Relaxed structures: Pb2SnZr3O9

In Pb2SnZr3O9, every Pb atom was replaced by Sr or Ba. Each began in the structure of Pb2SnZr3O9, and the atoms and the lattice relaxed within its symmetry.

Sr2SnZr3O9 (P4/mmm), unstable to distortion according to a learned potential, relaxed in PBEsol (VASP):
{"group": "P4/mmm", "cell": {"a": 4.132, "c": 12.401}, "sites": [["O", "1d", 0.5, 0.5, 0.5], ["O", "2f", 0, 0.5, 0], ["O", "2h", 0.5, 0.5, 0.1667], ["O", "4i", 0, 0.5, 0.3296], ["Sn", "1b", 0, 0, 0.5], ["Sr", "2g", 0, 0, 0.1665], ["Zr", "1c", 0.5, 0.5, 0], ["Zr", "2h", 0.5, 0.5, 0.3332]]}

Ba2SnZr3O9 (P4/mmm), unstable to distortion according to a learned potential, relaxed in PBEsol (VASP):
{"group": "P4/mmm", "cell": {"a": 4.166, "c": 12.492}, "sites": [["Ba", "2g", 0, 0, 0.1679], ["O", "1d", 0.5, 0.5, 0.5], ["O", "2f", 0, 0.5, 0], ["O", "2h", 0.5, 0.5, 0.1677], ["O", "4i", 0, 0.5, 0.3348], ["Sn", "1b", 0, 0, 0.5], ["Zr", "1c", 0.5, 0.5, 0], ["Zr", "2h", 0.5, 0.5, 0.3358]]}

Ba2SnZr3O9 (P4/mmm), held on the lattice of Pb2SnZr3O9, relaxed in r2SCAN (VASP):
{"group": "P4/mmm", "cell": {"a": 4.158, "c": 12.473}, "sites": [["Ba", "2g", 0, 0, 0.168], ["O", "1d", 0.5, 0.5, 0.5], ["O", "2f", 0, 0.5, 0], ["O", "2h", 0.5, 0.5, 0.1677], ["O", "4i", 0, 0.5, 0.3355], ["Sn", "1b", 0, 0, 0.5], ["Zr", "1c", 0.5, 0.5, 0], ["Zr", "2h", 0.5, 0.5, 0.336]]}

Ba2SnZr3O9 (P4/mmm), held on the lattice of Pb2SnZr3O9, relaxed in PBEsol (VASP):
{"group": "P4/mmm", "cell": {"a": 4.139, "c": 12.416}, "sites": [["Ba", "2g", 0, 0, 0.1679], ["O", "1d", 0.5, 0.5, 0.5], ["O", "2f", 0, 0.5, 0], ["O", "2h", 0.5, 0.5, 0.1677], ["O", "4i", 0, 0.5, 0.3348], ["Sn", "1b", 0, 0, 0.5], ["Zr", "1c", 0.5, 0.5, 0], ["Zr", "2h", 0.5, 0.5, 0.3357]]}
